Hexagonal AgCu2Sn2 from first principles

AgCu2Sn2 was built from PdCu2Sn2 (P3m1; itself made from Pd2AuSn2 by substitution) by replacing Pd by Ag.

How was it computed?
Our DFT code relaxed the cell in r2SCAN, with our DFT code's soft PAW datasets, plane waves to 500 eV, Gaussian smearing of 0.1 eV. A copy was also relaxed with PBEsol (our DFT code).

Computing times, on virtual CPUs of a shared AMD EPYC server
Method | k-points | One run
r2SCAN (our DFT code) | 10×10×8 | 62 s on 1 CPU
PBEsol (our DFT code) | 10×10×8 | 39 s on 1 CPU
MS0 (VASP) | 10×10×8 | not given
MS2 (GPAW) | 10×10×8 | not given
HSE06 (our DFT code) | 8×8×7 | 69 s on 6 CPUs
HSE03 (our DFT code) | 8×8×7 | 52 s on 6 CPUs
One run is the wall time to compute the 5-atom cell from scratch, at fixed geometry with those k-points, plus any analysis of its bands, orbitals and charges, which differs between methods.

A machine-learned potential finds that this structure, once disturbed, distorts and gains at least 102 meV per atom. The plasma energy is the unscreened one, from the bands' slopes on the Fermi surface, which was sampled on a fine grid of its own, and not on the k-mesh. It is not the plasmon's energy, which is shifted by transitions between bands. Among metals that have been measured, Drude fits to optical data mostly come within 10% of such values for simple and noble metals. They are up to about 40% lower for transition metals and their compounds, and lower still for strongly correlated ones. The mean over directions is a root mean square. The product ρλ of resistivity and mean free path follows from the Fermi surface alone, which was sampled on a fine grid of its own, and not on the k-mesh. It assumes one mean free path λ for all electrons, and gives neither ρ nor λ by itself. The smaller it is, the less resistivity a thin film's or wire's surfaces add. As a guide to real films it is rough: among metals that have been measured, fits to resistivity against thickness match it for some, and are larger for most, at times tenfold. The mean over directions is a harmonic one.

Where are the atoms?
The crystal is hexagonal (P-6m2). Its primitive cell in JSON:
{"lattice_angstrom": [[4.5261, 0.0, 0.0], [-2.263, 3.9197, 0.0], [0.0, 0.0, 5.4732]], "species": ["Cu", "Cu", "Ag", "Sn", "Sn"], "fractional": [[0.6667, 0.3333, 0.4834], [0.6667, 0.3333, 0.0166], [0.0, 0.0, 0.75], [0.0, 0.0, 0.25], [0.3333, 0.6667, 0.75]]}

What does the calculation predict?
Method | Formation energy (eV/atom) | Volume per atom (Å³) | Drude plasma energy (mean over directions), in eV | Resistivity times mean free path, ρλ (mean over directions), in 10⁻¹⁶ Ω m²
r2SCAN | 0.282 | 19.42 | 6.66 | 11.1
PBEsol | 0.197 | 18.98 | 6.62 | 10.9

It has no band gap in r2SCAN. It has none in HSE06 or HSE03 either.

What is known of its stability?
At 0 K, PBEsol finds it unstable, with imaginary vibration at the zone centre (down to 49i cm⁻¹). In r2SCAN it is unstable against its elements.